Relaxed structures: Li2YScTe4

The Li and Y atoms of Li2YScTe4 were arranged in different patterns on the sites that they share. All patterns used one cell of 16 atoms with 6 of these sites, and the atoms and the lattice relaxed.

Li2YScTe4 (P2/m), relaxed in r2SCAN (VASP):
{"group": "P2/m", "cell": {"a": 7.38, "b": 4.256, "c": 7.434, "beta": 109.25}, "sites": [["Li", "1a", 0, 0, 0], ["Li", "1e", 0.5, 0.5, 0], ["Sc", "1g", 0.5, 0, 0.5], ["Te", "2m", 0.2604, 0, 0.7514], ["Te", "2n", 0.2617, 0.5, 0.255], ["Y", "1f", 0, 0.5, 0.5]]}

Li2YScTe4 (Cmmm), relaxed in r2SCAN (VASP):
{"group": "Cmmm", "cell": {"a": 8.584, "b": 11.747, "c": 4.295}, "sites": [["Li", "4f", 0.25, 0.25, 0.5], ["Sc", "2b", 0, 0.5, 0], ["Te", "4h", 0.2413, 0.5, 0.5], ["Te", "4i", 0, 0.2561, 0], ["Y", "2a", 0, 0, 0]]}

Li2YScTe4 (Cmmm), relaxed in PBEsol (Quantum ESPRESSO):
{"group": "Cmmm", "cell": {"a": 8.426, "b": 11.663, "c": 4.214}, "sites": [["Li", "4f", 0.25, 0.25, 0.5], ["Sc", "2b", 0, 0.5, 0], ["Te", "4h", 0.2403, 0.5, 0.5], ["Te", "4i", 0, 0.2561, 0], ["Y", "2a", 0, 0, 0]]}

Li2YScTe4 (P-1), relaxed in PBEsol (Quantum ESPRESSO):
{"group": "P-1", "cell": {"a": 8.35, "b": 8.358, "c": 8.359, "alpha": 119.49, "beta": 119.88, "gamma": 90.1}, "sites": [["Li", "1a", 0, 0, 0], ["Li", "1d", 0.5, 0, 0], ["Li", "1f", 0.5, 0, 0.5], ["Li", "1g", 0, 0.5, 0.5], ["Sc", "1e", 0.5, 0.5, 0], ["Sc", "1h", 0.5, 0.5, 0.5], ["Te", "2i", 0.259, 0.7483, 0.9991], ["Te", "2i", 0.259, 0.2592, 0.5073], ["Te", "2i", 0.2593, 0.7486, 0.5078], ["Te", "2i", 0.2618, 0.249, 0.0101], ["Y", "1b", 0, 0, 0.5], ["Y", "1c", 0, 0.5, 0]]}

Li2YScTe4 (Imma), relaxed in PBEsol (Quantum ESPRESSO):
{"group": "Imma", "cell": {"a": 8.335, "b": 8.463, "c": 11.872}, "sites": [["Li", "4a", 0, 0, 0], ["Li", "4d", 0.25, 0.25, 0.75], ["Sc", "4c", 0.25, 0.25, 0.25], ["Te", "8h", 0, 0.0066, 0.2453], ["Te", "8i", 0.2406, 0.25, 0.0031], ["Y", "4b", 0, 0, 0.5]]}
